Computed properties of SbB2N3 (Cmcm)

This crystal was modelled from AlB2N3 (Cmcm; itself made from BN by substitution) by replacing Al by Sb.

Structure relaxed by rev-vdW-DF2 in the program VASP.

Computing times, on virtual CPUs of a shared server
Method | k-points | One run
rev-vdW-DF2 (VASP) | 12×12×5 | 4.4 min on 2 CPUs
TPSS (VASP) | 12×12×5 | 4.3 min on 4 CPUs
One run is the wall time to compute the 12-atom cell from scratch, at fixed geometry with those k-points, plus any analysis of its bands, orbitals and charges, which differs between methods.

An atom moved by 1.0 Å as the cell relaxed, so its bonds may not be those that it was built with. A machine-learned potential finds that this structure, once disturbed, distorts and gains at least 332 meV per atom. The density of states is a broadened average over interpolated bands, and can be 20% or more from the value at the Fermi level itself.

The crystal is orthorhombic, Cmcm (No. 63), with a = 2.711 Å, b = 16.012 Å, c = 6.190 Å. Its sites are B 4c (0, 0.3017, 1/4), 4c (0, 0.6675, 1/4); N 4c (0, 0.1279, 1/4), 4c (0, 0.3911, 1/4), 4c (0, 0.2406, 3/4); Sb 4c (0, 0.0148, 3/4).

Method | Formation energy (eV/atom) | Volume per atom (Å³) | Density of states within 0.4 eV of E_F (states/eV per atom)
rev-vdW-DF2 | −0.220 | 11.19 | 0.30

It has no band gap in rev-vdW-DF2, and the states at the Fermi level are mainly N p.